Relaxed structures: SrRu2O6

Shear strain was applied to SrRu2O6 between [1-100] and [0001]. The strain is the decrease of the right angle between them, in hundredths of a radian. Only the atoms relaxed in the strained cells.

SrRu2O6 (P-31m), relaxed in vdW-DF3-opt2 (Quantum ESPRESSO):
{"group": "P-31m", "cell": {"a": 5.279, "c": 5.052}, "sites": [["O", "6k", 0, 0.3838, 0.296], ["Ru", "2d", "1/3", "2/3", 0.5], ["Sr", "1a", 0, 0, 0]]}

SrRu2O6 (P-31m), +0.75% shear strain between [1-100] and [0001], relaxed in r2SCAN (our DFT code):
{"group": "P-1", "cell": {"a": 5.107, "b": 5.258, "c": 5.258, "alpha": 120.0, "beta": 90.37, "gamma": 90.0}, "sites": [["O", "2i", 0.2995, 0.3838, 0.9984], ["O", "2i", 0.2995, 0.615, 0.6142], ["O", "2i", 0.2996, 0.9992, 0.3833], ["Ru", "2i", 0.5, 0.6666, 0.3333], ["Sr", "1a", 0, 0, 0]]}

SrRu2O6 (P-31m), +0.75% shear strain between [1-100] and [0001], relaxed in PBEsol (our DFT code):
{"group": "P-1", "cell": {"a": 5.076, "b": 5.243, "c": 5.243, "alpha": 120.0, "beta": 90.37, "gamma": 90.0}, "sites": [["O", "2i", 0.2989, 0.3826, 0.9984], ["O", "2i", 0.2989, 0.6161, 0.6153], ["O", "2i", 0.2989, 0.9992, 0.3822], ["Ru", "2i", 0.5, 0.6666, 0.3333], ["Sr", "1a", 0, 0, 0]]}

SrRu2O6 (P-31m), +0.75% shear strain between [1-100] and [0001], relaxed in LDA (VASP):
{"group": "P-1", "cell": {"a": 4.953, "b": 5.222, "c": 5.222, "alpha": 120.0, "beta": 90.37, "gamma": 90.0}, "sites": [["O", "2i", 0.2954, 0.9992, 0.3832], ["O", "2i", 0.2955, 0.3834, 0.9984], ["O", "2i", 0.2956, 0.6155, 0.6146], ["Ru", "2i", 0.5, 0.3334, 0.6667], ["Sr", "1a", 0, 0, 0]]}

SrRu2O6 (P-31m), +0.75% shear strain between [1-100] and [0001], relaxed in vdW-DF3-opt2 (Quantum ESPRESSO):
{"group": "P-1", "cell": {"a": 5.052, "b": 5.279, "c": 5.279, "alpha": 120.0, "beta": 90.37, "gamma": 90.0}, "sites": [["O", "2i", 0.2959, 0.9992, 0.3828], ["O", "2i", 0.296, 0.383, 0.9984], ["O", "2i", 0.2961, 0.6158, 0.615], ["Ru", "2i", 0.5, 0.3334, 0.6667], ["Sr", "1a", 0, 0, 0]]}

SrRu2O6 (P-31m), +0.75% shear strain between [1-100] and [0001], relaxed in HSE06 (our DFT code):
{"group": "P-1", "cell": {"a": 5.159, "b": 5.223, "c": 5.223, "alpha": 120.0, "beta": 90.37, "gamma": 90.0}, "sites": [["O", "2i", 0.3036, 0.9992, 0.6139], ["O", "2i", 0.3042, 0.6149, 0.9987], ["O", "2i", 0.3044, 0.3836, 0.3832], ["Ru", "2i", 0.4999, 0.667, 0.3334], ["Sr", "1a", 0, 0, 0]]}

SrRu2O6 (P-31m), +1.5% shear strain between [1-100] and [0001], relaxed in r2SCAN (our DFT code):
{"group": "P-1", "cell": {"a": 5.107, "b": 5.258, "c": 5.258, "alpha": 120.0, "beta": 90.74, "gamma": 90.0}, "sites": [["O", "2i", 0.2995, 0.383, 0.9968], ["O", "2i", 0.2995, 0.6145, 0.6129], ["O", "2i", 0.2996, 0.9984, 0.3821], ["Ru", "2i", 0.5, 0.6665, 0.3333], ["Sr", "1a", 0, 0, 0]]}

SrRu2O6 (P-31m), +1.5% shear strain between [1-100] and [0001], relaxed in PBEsol (our DFT code):
{"group": "P-1", "cell": {"a": 5.076, "b": 5.243, "c": 5.243, "alpha": 120.0, "beta": 90.74, "gamma": 90.0}, "sites": [["O", "2i", 0.2989, 0.3818, 0.9968], ["O", "2i", 0.2989, 0.6156, 0.614], ["O", "2i", 0.2989, 0.9984, 0.381], ["Ru", "2i", 0.5, 0.6665, 0.3333], ["Sr", "1a", 0, 0, 0]]}

SrRu2O6 (P-31m), +1.5% shear strain between [1-100] and [0001], relaxed in LDA (VASP):
{"group": "P-1", "cell": {"a": 4.954, "b": 5.222, "c": 5.222, "alpha": 120.0, "beta": 90.74, "gamma": 90.0}, "sites": [["O", "2i", 0.2954, 0.9984, 0.3821], ["O", "2i", 0.2955, 0.3826, 0.9967], ["O", "2i", 0.2956, 0.6151, 0.6135], ["Ru", "2i", 0.5, 0.3335, 0.6667], ["Sr", "1a", 0, 0, 0]]}

SrRu2O6 (P-31m), +1.5% shear strain between [1-100] and [0001], relaxed in vdW-DF3-opt2 (Quantum ESPRESSO):
{"group": "P-1", "cell": {"a": 5.052, "b": 5.279, "c": 5.279, "alpha": 120.0, "beta": 90.74, "gamma": 90.0}, "sites": [["O", "2i", 0.2958, 0.9984, 0.3817], ["O", "2i", 0.296, 0.3822, 0.9968], ["O", "2i", 0.2961, 0.6154, 0.6138], ["Ru", "2i", 0.5, 0.3335, 0.6667], ["Sr", "1a", 0, 0, 0]]}

SrRu2O6 (P-31m), +2.25% shear strain between [1-100] and [0001], relaxed in r2SCAN (our DFT code):
{"group": "P-1", "cell": {"a": 5.107, "b": 5.258, "c": 5.258, "alpha": 120.0, "beta": 91.12, "gamma": 90.0}, "sites": [["O", "2i", 0.2995, 0.614, 0.6116], ["O", "2i", 0.2995, 0.3822, 0.9952], ["O", "2i", 0.2995, 0.9976, 0.381], ["Ru", "2i", 0.5, 0.6664, 0.3333], ["Sr", "1a", 0, 0, 0]]}

SrRu2O6 (P-31m), +2.25% shear strain between [1-100] and [0001], relaxed in PBEsol (our DFT code):
{"group": "P-1", "cell": {"a": 5.076, "b": 5.243, "c": 5.243, "alpha": 120.0, "beta": 91.12, "gamma": 90.0}, "sites": [["O", "2i", 0.2988, 0.9976, 0.3799], ["O", "2i", 0.2989, 0.6151, 0.6127], ["O", "2i", 0.2989, 0.381, 0.9952], ["Ru", "2i", 0.5, 0.3336, 0.6667], ["Sr", "1a", 0, 0, 0]]}

SrRu2O6 (P-31m), +2.25% shear strain between [1-100] and [0001], relaxed in LDA (VASP):
{"group": "P-1", "cell": {"a": 4.954, "b": 5.222, "c": 5.222, "alpha": 120.0, "beta": 91.12, "gamma": 90.0}, "sites": [["O", "2i", 0.2953, 0.9976, 0.3811], ["O", "2i", 0.2955, 0.3818, 0.9951], ["O", "2i", 0.2956, 0.6147, 0.6123], ["Ru", "2i", 0.5, 0.3335, 0.6667], ["Sr", "1a", 0, 0, 0]]}

SrRu2O6 (P-31m), +2.25% shear strain between [1-100] and [0001], relaxed in vdW-DF3-opt2 (Quantum ESPRESSO):
{"group": "P-1", "cell": {"a": 5.052, "b": 5.279, "c": 5.279, "alpha": 120.0, "beta": 91.12, "gamma": 90.0}, "sites": [["O", "2i", 0.2958, 0.9976, 0.3806], ["O", "2i", 0.296, 0.3814, 0.9952], ["O", "2i", 0.2961, 0.615, 0.6126], ["Ru", "2i", 0.5, 0.3336, 0.6667], ["Sr", "1a", 0, 0, 0]]}

SrRu2O6 (P-31m), +2.25% shear strain between [1-100] and [0001], relaxed in optB88-vdW (CP2K):
{"group": "P-1", "cell": {"a": 5.1, "b": 5.32, "c": 5.32, "alpha": 120.0, "beta": 91.12, "gamma": 90.0}, "sites": [["O", "2i", 0.2961, 0.3818, 0.995], ["O", "2i", 0.2961, 0.6145, 0.612], ["O", "2i", 0.2962, 0.9975, 0.3806], ["Ru", "2i", 0.5, 0.3336, 0.6667], ["Sr", "1a", 0, 0, 0]]}
